Relaxed structures: Ga3Al2P3Sb2

In Ga3Al2P3Sb2, one Sb atom in 8 (next to 4 Ga) was replaced by Si, S or Se. All runs used one cell of 40 atoms, in which the atoms and the lattice relaxed.

Si substituting for Sb (next to 4 Ga) in Ga3Al2P3Sb2 (R3m), 1 in 8, relaxed in r2SCAN:
{"group": "R3m", "cell": {"a": 8.038, "c": 49.896}, "sites": [["Al", "3a", 0, 0, 0.3995], ["Al", "3a", 0, 0, 0.794], ["Al", "9b", 0.0017, 0.5008, 0.7946], ["Al", "9b", 0.1673, 0.3345, 0.7323], ["Ga", "3a", 0, 0, 0.0005], ["Ga", "3a", 0, 0, 0.2042], ["Ga", "3a", 0, 0, 0.5977], ["Ga", "9b", 0.0256, 0.5128, 0.5985], ["Ga", "9b", 0.1673, 0.3347, 0.5362], ["Ga", "9b", 0.1677, 0.3354, 0.3377], ["P", "3a", 0, 0, 0.3521], ["P", "3a", 0, 0, 0.5505], ["P", "3a", 0, 0, 0.7466], ["P", "9b", 0.0006, 0.5003, 0.7472], ["P", "9b", 0.0019, 0.501, 0.5513], ["P", "9b", 0.1684, 0.3367, 0.6849], ["Sb", "3a", 0, 0, 0.1509], ["Sb", "9b", 0.0053, 0.5026, 0.9514], ["Sb", "9b", 0.1669, 0.3338, 0.4832], ["Si", "3a", 0, 0, 0.9518]]}

Si substituting for Sb (next to 4 Ga) in Ga3Al2P3Sb2 (R3m), 1 in 8, relaxed in PBEsol:
{"group": "R3m", "cell": {"a": 8.013, "c": 49.769}, "sites": [["Al", "3a", 0, 0, 0.2939], ["Al", "3a", 0, 0, 0.8995], ["Al", "9b", 0.002, 0.501, 0.2945], ["Al", "9b", 0.1673, 0.3345, 0.2322], ["Ga", "3a", 0, 0, 0.0978], ["Ga", "3a", 0, 0, 0.5006], ["Ga", "3a", 0, 0, 0.7044], ["Ga", "9b", 0.0263, 0.5131, 0.0985], ["Ga", "9b", 0.1672, 0.3344, 0.0363], ["Ga", "9b", 0.1676, 0.3353, 0.8377], ["P", "3a", 0, 0, 0.0506], ["P", "3a", 0, 0, 0.2464], ["P", "3a", 0, 0, 0.852], ["P", "9b", 0.0007, 0.5003, 0.2471], ["P", "9b", 0.002, 0.501, 0.0513], ["P", "9b", 0.1685, 0.3369, 0.1848], ["Sb", "3a", 0, 0, 0.6511], ["Sb", "9b", 0.0062, 0.5031, 0.4515], ["Sb", "9b", 0.1669, 0.3338, 0.9834], ["Si", "3a", 0, 0, 0.4519]]}

S substituting for Sb (next to 4 Ga) in Ga3Al2P3Sb2 (R3m), 1 in 8, relaxed in r2SCAN:
{"group": "R3m", "cell": {"a": 8.08, "c": 49.646}, "sites": [["Al", "3a", 0, 0, 0.2942], ["Al", "3a", 0, 0, 0.9], ["Al", "9b", 0.0022, 0.5011, 0.295], ["Al", "9b", 0.1677, 0.3355, 0.2327], ["Ga", "3a", 0, 0, 0.0967], ["Ga", "3a", 0, 0, 0.5033], ["Ga", "3a", 0, 0, 0.7045], ["Ga", "9b", 0.0001, 0.5001, 0.5048], ["Ga", "9b", 0.0104, 0.5052, 0.0982], ["Ga", "9b", 0.167, 0.334, 0.0358], ["P", "3a", 0, 0, 0.0497], ["P", "3a", 0, 0, 0.2463], ["P", "3a", 0, 0, 0.8522], ["P", "9b", 0.0008, 0.5004, 0.2472], ["P", "9b", 0.0048, 0.5024, 0.051], ["P", "9b", 0.1673, 0.3345, 0.1847], ["S", "3a", 0, 0, 0.4503], ["Sb", "3a", 0, 0, 0.6508], ["Sb", "9b", 0.1672, 0.3344, 0.9828], ["Sb", "9b", 0.1681, 0.3363, 0.7851]]}

S substituting for Sb (next to 4 Ga) in Ga3Al2P3Sb2 (R3m), 1 in 8, relaxed in PBEsol:
{"group": "R3m", "cell": {"a": 8.055, "c": 49.451}, "sites": [["Al", "3a", 0, 0, 0.2063], ["Al", "3a", 0, 0, 0.5998], ["Al", "9b", 0.0028, 0.5014, 0.6007], ["Al", "9b", 0.1682, 0.3364, 0.5383], ["Ga", "3a", 0, 0, 0.4035], ["Ga", "3a", 0, 0, 0.795], ["Ga", "3a", 0, 0, 0.9969], ["Ga", "9b", 0.0008, 0.5004, 0.7975], ["Ga", "9b", 0.1669, 0.3338, 0.3284], ["Ga", "9b", 0.1722, 0.3445, 0.735], ["P", "3a", 0, 0, 0.2543], ["P", "3a", 0, 0, 0.4505], ["P", "3a", 0, 0, 0.6477], ["P", "9b", 0.0019, 0.501, 0.6489], ["P", "9b", 0.1672, 0.3344, 0.5862], ["P", "9b", 0.1693, 0.3387, 0.7823], ["S", "3a", 0, 0, 0.0494], ["Sb", "3a", 0, 0, 0.8486], ["Sb", "9b", 0.0016, 0.5008, 0.8506], ["Sb", "9b", 0.0033, 0.5016, 0.0481]]}

Se substituting for Sb (next to 4 Ga) in Ga3Al2P3Sb2 (R3m), 1 in 8, relaxed in r2SCAN:
{"group": "R3m", "cell": {"a": 8.096, "c": 49.749}, "sites": [["Al", "3a", 0, 0, 0.2944], ["Al", "3a", 0, 0, 0.9], ["Al", "9b", 0.0012, 0.5006, 0.2949], ["Al", "9b", 0.1674, 0.3347, 0.2329], ["Ga", "3a", 0, 0, 0.0966], ["Ga", "3a", 0, 0, 0.5049], ["Ga", "3a", 0, 0, 0.7036], ["Ga", "9b", 0.0006, 0.5003, 0.505], ["Ga", "9b", 0.0011, 0.5006, 0.0976], ["Ga", "9b", 0.1667, 0.3334, 0.0357], ["P", "3a", 0, 0, 0.0497], ["P", "3a", 0, 0, 0.2467], ["P", "3a", 0, 0, 0.8523], ["P", "9b", 0.0005, 0.5003, 0.2472], ["P", "9b", 0.0032, 0.5016, 0.0505], ["P", "9b", 0.1667, 0.3335, 0.1851], ["Sb", "3a", 0, 0, 0.6502], ["Sb", "9b", 0.167, 0.334, 0.9827], ["Sb", "9b", 0.1685, 0.3369, 0.7852], ["Se", "3a", 0, 0, 0.4507]]}

Se substituting for Sb (next to 4 Ga) in Ga3Al2P3Sb2 (R3m), 1 in 8, relaxed in PBEsol:
{"group": "R3m", "cell": {"a": 8.071, "c": 49.577}, "sites": [["Al", "3a", 0, 0, 0.2941], ["Al", "3a", 0, 0, 0.9002], ["Al", "9b", 0.0017, 0.5008, 0.2949], ["Al", "9b", 0.1676, 0.3351, 0.2329], ["Ga", "3a", 0, 0, 0.0965], ["Ga", "3a", 0, 0, 0.5048], ["Ga", "3a", 0, 0, 0.7039], ["Ga", "9b", 0.0007, 0.5004, 0.5051], ["Ga", "9b", 0.0015, 0.5007, 0.0976], ["Ga", "9b", 0.1668, 0.3336, 0.0357], ["P", "3a", 0, 0, 0.0495], ["P", "3a", 0, 0, 0.2463], ["P", "3a", 0, 0, 0.8523], ["P", "9b", 0.0007, 0.5004, 0.2471], ["P", "9b", 0.0035, 0.5017, 0.0505], ["P", "9b", 0.1669, 0.3338, 0.185], ["Sb", "3a", 0, 0, 0.6506], ["Sb", "9b", 0.1672, 0.3344, 0.9828], ["Sb", "9b", 0.1687, 0.3373, 0.7853], ["Se", "3a", 0, 0, 0.451]]}
